Relaxed structures: HgSe

In HgSe, a fraction x of the Hg atoms was replaced by Be. Every composition used one cell of 8 atoms with 4 of these sites, and the atoms and the lattice relaxed.

HgSe (F-43m), relaxed in HSE06 (VASP):
{"group": "F-43m", "cell": {"a": 6.185}, "sites": [["Hg", "4a", 0, 0, 0], ["Se", "4c", 0.25, 0.25, 0.25]]}

Be3HgSe4 (P-43m), relaxed in r2SCAN (our DFT code):
{"group": "P-43m", "cell": {"a": 5.428}, "sites": [["Be", "3d", 0, 0, 0.5], ["Hg", "1b", 0.5, 0.5, 0.5], ["Se", "4e", 0.2264, 0.2264, 0.7736]]}

Be3HgSe4 (P-43m), relaxed in PBEsol (our DFT code):
{"group": "P-43m", "cell": {"a": 5.389}, "sites": [["Be", "3d", 0, 0, 0.5], ["Hg", "1b", 0.5, 0.5, 0.5], ["Se", "4e", 0.2259, 0.2259, 0.7741]]}

Be3HgSe4 (P-43m), relaxed in LDA (Quantum ESPRESSO):
{"group": "P-43m", "cell": {"a": 5.342}, "sites": [["Be", "3d", 0, 0, 0.5], ["Hg", "1b", 0.5, 0.5, 0.5], ["Se", "4e", 0.2255, 0.2255, 0.7745]]}

Be3HgSe4 (P-43m), relaxed in SCAN (VASP):
{"group": "P-43m", "cell": {"a": 5.411}, "sites": [["Be", "3d", 0, 0, 0.5], ["Hg", "1b", 0.5, 0.5, 0.5], ["Se", "4e", 0.2266, 0.2266, 0.7734]]}

BeSe (F-43m), relaxed in SCAN (VASP):
{"group": "F-43m", "cell": {"a": 5.153}, "sites": [["Be", "4a", 0, 0, 0], ["Se", "4c", 0.25, 0.25, 0.25]]}
